Computed properties of Pd4CoNi3Ge4 (I-42m)

Pd4CoNi3Ge4 was built from PdNiGe (P4/nmm) by replacing 25% of the Ni by Co in an ordered pattern.

We optimised the atoms and lattice with plane-wave r2SCAN in VASP, keeping the symmetry. For comparison we relaxed it with PBEsol (VASP) and the machine-learned potential SevenNet-l3i5.

Computing times, on virtual CPUs of a shared Intel Xeon server
Method | k-points | One run
r2SCAN (VASP) | 6×6×6 | 3.1 min on 8 CPUs
PBEsol (VASP) | 6×6×6 | 2.3 min on 2 CPUs
MS-PBEl (VASP) | 6×6×6 | 5.9 min on 4 CPUs
SevenNet-l3i5 | n/a | under 1 s on 1 CPU
One run is the wall time to compute the 12-atom cell from scratch, at fixed geometry with those k-points, plus any analysis of its bands, orbitals and charges, which differs between methods.

The properties listed below are for a state with no moment on Co or Ni. The density of states is a broadened average over interpolated bands, and can be 20% or more from the value at the Fermi level itself.

Property | Method and value
Formation energy (eV/atom) | r2SCAN gives −0.411, PBEsol gives −0.485, SevenNet-l3i5 gives −0.459
Volume per atom (Å³) | r2SCAN gives 13.48, PBEsol gives 13.26, SevenNet-l3i5 gives 13.90
Bulk modulus (GPa) | SevenNet-l3i5 gives 168
Density of states within 0.4 eV of E_F (states/eV per atom) | r2SCAN gives 0.27, PBEsol gives 0.30

It has no band gap in r2SCAN, and the states at the Fermi level are mainly Ni d, Pd d and Co d.

At 0 K, SevenNet-l3i5 finds no imaginary vibration in a supercell of 48 atoms. Its r2SCAN energy of mixing from PdNiGe and PdCoGe in the P4/nmm structure is −12 meV/atom.

{"space_group": "I-42m (No. 121)", "abc_angstrom": [5.092, 5.092, 12.472], "angles": [90, 90, 90], "sites": [["Co", "2a", 0, 0, 0], ["Ni", "2b", 0, 0, 0.5], ["Ni", "4c", 0, 0.5, 0], ["Ge", "8i", 0.2432, 0.2432, 0.1207], ["Pd", "8i", 0.2413, 0.2413, 0.3188]]}